In2LuAlS6 (R3)

This crystal was modelled from Y2ScAlS6 (R3) by replacing Sc by Lu, then replacing Y by In.

How was it computed?
We optimised the atoms and lattice with plane-wave r2SCAN in our DFT code, keeping the symmetry. For comparison we relaxed it with the hybrid HSE06 (VASP), PBEsol (our DFT code) and the machine-learned potential MACE-MPA-0.

Computing times, on virtual CPUs of a shared AMD EPYC server
Method | k-points | One run
r2SCAN (our DFT code) | 5×5×5 | 59 s on 1 CPU
PBEsol (our DFT code) | 5×5×5 | 39 s on 1 CPU
r2SCAN+SOC (our DFT code) | 5×5×5 | 70 s on 2 CPUs
DD-RSH-CAM (VASP) | 3×3×3 | not given
HSE06 (VASP) | 3×3×3 | not given
MACE-MPA-0 | n/a | under 1 s on 1 CPU
One run is the wall time to compute the 10-atom cell from scratch, at fixed geometry with those k-points, plus any analysis of its bands, orbitals and charges, which differs between methods. One run of DD-RSH-CAM (VASP) leaves out the run for its permittivity. Semilocal runs correct the energies, forces and stresses of HSE06 (VASP) for a coarse k-mesh, and a single run's time leaves them out.

The formation energy's elemental references include the S8 molecule. The HSE06 k-mesh is coarse, which can put its gap about 0.05 eV off.

Where are the atoms?
The crystal is trigonal (R3). Its primitive cell in fractional coordinates:
a, b, c = 6.946, 6.946, 6.946 Å; α, β, γ = 55.63°, 55.63°, 55.63°
Al 0.2978 0.2978 0.2978
S 0.5602 0.9206 0.1953
S 0.9206 0.1953 0.5602
S 0.1953 0.5602 0.9206
S 0.3902 0.0923 0.6749
S 0.0923 0.6749 0.3902
S 0.6749 0.3902 0.0923
Lu 0.7928 0.7928 0.7928
In 0.9941 0.9941 0.9941
In 0.5004 0.5004 0.5004

Lu has 6 S at 2.63 to 2.70 Å; Al has 6 S at 2.44 Å; In has 6 S at 2.54 to 2.76 Å.

What does the calculation predict?
Property | r2SCAN | HSE06 | PBEsol | MACE-MPA-0
Band gap (eV) | 2.04 | 2.51 | 1.59 | n/a
Formation energy (eV/atom) | −1.246 | −1.122 | −1.055 | −0.998
Volume per atom (Å³) | 21.29 | 21.24 | 20.93 | 21.47
Mean static permittivity | 17.8 | n/a | 19.0 | n/a
Bulk modulus (GPa) | n/a | n/a | 85 | 77
Harmonic-mean electron mass (m_e) | 0.262 | n/a | 0.217 | n/a

In r2SCAN the gap is nearly direct; the valence edge is mainly S p; the conduction edge is mainly In s and S p.

What is known of its stability?
At 0 K, r2SCAN finds no imaginary vibration at the zone centre.